Relaxed structures: Cs2ReFBr5

One point defect at a time was put into Cs2ReFBr5: Br vacancy (site 1 of 2); Cs vacancy. The perfect cell has 36 atoms. Its lattice was held, and the atoms relaxed.

Cs2ReFBr5 (I4mm), spin-polarized, not the ground state, relaxed in r2SCAN:
{"group": "I4mm", "cell": {"a": 7.59, "c": 10.771}, "sites": [["Br", "2a", 0, 0, 0.9872], ["Br", "8c", 0.2355, 0.2355, 0.7483], ["Cs", "4b", 0, 0.5, 0.5], ["F", "2a", 0, 0, 0.5722], ["Re", "2a", 0, 0, 0.7528]]}

Cs2ReFBr5 (I4mm), spin-polarized, not the ground state, relaxed in r2SCAN+D3(BJ)-ATM:
{"group": "I4mm", "cell": {"a": 7.501, "c": 10.671}, "sites": [["Br", "2a", 0, 0, 0.9889], ["Br", "8c", 0.2381, 0.2381, 0.7485], ["Cs", "4b", 0, 0.5, 0.4999], ["F", "2a", 0, 0, 0.5702], ["Re", "2a", 0, 0, 0.7526]]}

A neutral Br vacancy (site 1 of 2) in Cs2ReFBr5 (I4mm), 36-atom cell, spin-polarized, not the ground state, relaxed in r2SCAN:
{"group": "I4mm", "cell": {"a": 10.735, "c": 21.543}, "sites": [["Br", "2a", 0, 0, 0.008], ["Br", "4b", 0, 0.5, 0.2577], ["Br", "8d", 0, 0.2346, 0.618], ["Br", "8d", 0, 0.2355, 0.1276], ["Br", "8d", 0, 0.2643, 0.377], ["Br", "8d", 0, 0.2645, 0.8769], ["Cs", "8c", 0.24, 0.24, 0.7483], ["Cs", "8c", 0.246, 0.246, 0.0001], ["F", "2a", 0, 0, 0.2156], ["F", "2a", 0, 0, 0.7221], ["F", "4b", 0, 0.5, 0.4652], ["Re", "2a", 0, 0, 0.1257], ["Re", "2a", 0, 0, 0.625], ["Re", "4b", 0, 0.5, 0.3749]]}

A neutral Br vacancy (site 1 of 2) in Cs2ReFBr5 (I4mm), 36-atom cell, spin-polarized, not the ground state, relaxed in PBEsol:
{"group": "I4mm", "cell": {"a": 10.556, "c": 21.164}, "sites": [["Br", "2a", 0, 0, 0.0058], ["Br", "4b", 0, 0.5, 0.2562], ["Br", "8d", 0, 0.2349, 0.6193], ["Br", "8d", 0, 0.2377, 0.1261], ["Br", "8d", 0, 0.2619, 0.3772], ["Br", "8d", 0, 0.2623, 0.8756], ["Cs", "8c", 0.2444, 0.2444, 0.9989], ["Cs", "8c", 0.2489, 0.2489, 0.7501], ["F", "2a", 0, 0, 0.2161], ["F", "2a", 0, 0, 0.7236], ["F", "4b", 0, 0.5, 0.4665], ["Re", "2a", 0, 0, 0.1244], ["Re", "2a", 0, 0, 0.6297], ["Re", "4b", 0, 0.5, 0.3746]]}

A neutral Br vacancy (site 1 of 2) in Cs2ReFBr5 (I4mm), 36-atom cell, spin-polarized, not the ground state, relaxed in r2SCAN+D3(BJ)-ATM:
{"group": "I4mm", "cell": {"a": 10.608, "c": 21.341}, "sites": [["Br", "2a", 0, 0, 0.0071], ["Br", "4b", 0, 0.5, 0.2567], ["Br", "8d", 0, 0.2371, 0.6182], ["Br", "8d", 0, 0.238, 0.1275], ["Br", "8d", 0, 0.2616, 0.3767], ["Br", "8d", 0, 0.262, 0.8768], ["Cs", "8c", 0.2406, 0.2406, 0.7484], ["Cs", "8c", 0.2467, 0.2467, 0], ["F", "2a", 0, 0, 0.2166], ["F", "2a", 0, 0, 0.7231], ["F", "4b", 0, 0.5, 0.4661], ["Re", "2a", 0, 0, 0.1258], ["Re", "2a", 0, 0, 0.6251], ["Re", "4b", 0, 0.5, 0.3749]]}

A neutral Cs vacancy in Cs2ReFBr5 (I4mm), 36-atom cell, spin-polarized, not the ground state, relaxed in r2SCAN:
{"group": "Fmm2", "cell": {"a": 15.181, "b": 15.181, "c": 21.543}, "sites": [["Br", "8c", 0, 0.2494, 0.006], ["Br", "8d", 0.2483, 0, 0.758], ["Br", "16e", 0.1165, 0.1375, 0.128], ["Br", "16e", 0.1181, 0.1282, 0.622], ["Br", "16e", 0.1296, 0.1174, 0.8762], ["Br", "16e", 0.1362, 0.1172, 0.3775], ["Cs", "4a", 0, 0, 0.0049], ["Cs", "4a", 0, 0, 0.4957], ["Cs", "4a", 0, 0, 0.7485], ["Cs", "8b", 0.25, 0.25, 0.0004], ["Cs", "8b", 0.25, 0.25, 0.2507], ["F", "8c", 0, 0.2359, 0.712], ["F", "8d", 0.245, 0, 0.9637], ["Re", "8c", 0, 0.2459, 0.6229], ["Re", "8d", 0.2479, 0, 0.8738]]}

A neutral Cs vacancy in Cs2ReFBr5 (I4mm), 36-atom cell, spin-polarized, not the ground state, relaxed in PBEsol:
{"group": "Fmm2", "cell": {"a": 14.928, "b": 14.928, "c": 21.164}, "sites": [["Br", "8c", 0, 0.2499, 0.0049], ["Br", "8d", 0.2481, 0, 0.757], ["Br", "16e", 0.1177, 0.1364, 0.1273], ["Br", "16e", 0.119, 0.1273, 0.6221], ["Br", "16e", 0.129, 0.1183, 0.8765], ["Br", "16e", 0.1347, 0.1184, 0.377], ["Cs", "4a", 0, 0, 0.0051], ["Cs", "4a", 0, 0, 0.4959], ["Cs", "4a", 0, 0, 0.7492], ["Cs", "8b", 0.25, 0.25, 0.0004], ["Cs", "8b", 0.25, 0.25, 0.2509], ["F", "8c", 0, 0.2369, 0.7134], ["F", "8d", 0.2463, 0, 0.9654], ["Re", "8c", 0, 0.246, 0.6227], ["Re", "8d", 0.2484, 0, 0.8738]]}

A neutral Cs vacancy in Cs2ReFBr5 (I4mm), 36-atom cell, spin-polarized, not the ground state, relaxed in r2SCAN+D3(BJ)-ATM:
{"group": "Fmm2", "cell": {"a": 15.002, "b": 15.002, "c": 21.341}, "sites": [["Br", "8c", 0, 0.2489, 0.0056], ["Br", "8d", 0.2494, 0, 0.7566], ["Br", "16e", 0.1176, 0.135, 0.1285], ["Br", "16e", 0.1194, 0.1278, 0.6225], ["Br", "16e", 0.1298, 0.1184, 0.8762], ["Br", "16e", 0.133, 0.1185, 0.3762], ["Cs", "4a", 0, 0, 0.0045], ["Cs", "4a", 0, 0, 0.4962], ["Cs", "4a", 0, 0, 0.749], ["Cs", "8b", 0.25, 0.25, 0.0003], ["Cs", "8b", 0.25, 0.25, 0.2507], ["F", "8c", 0, 0.2367, 0.7136], ["F", "8d", 0.2481, 0, 0.9641], ["Re", "8c", 0, 0.2469, 0.6236], ["Re", "8d", 0.2499, 0, 0.8732]]}
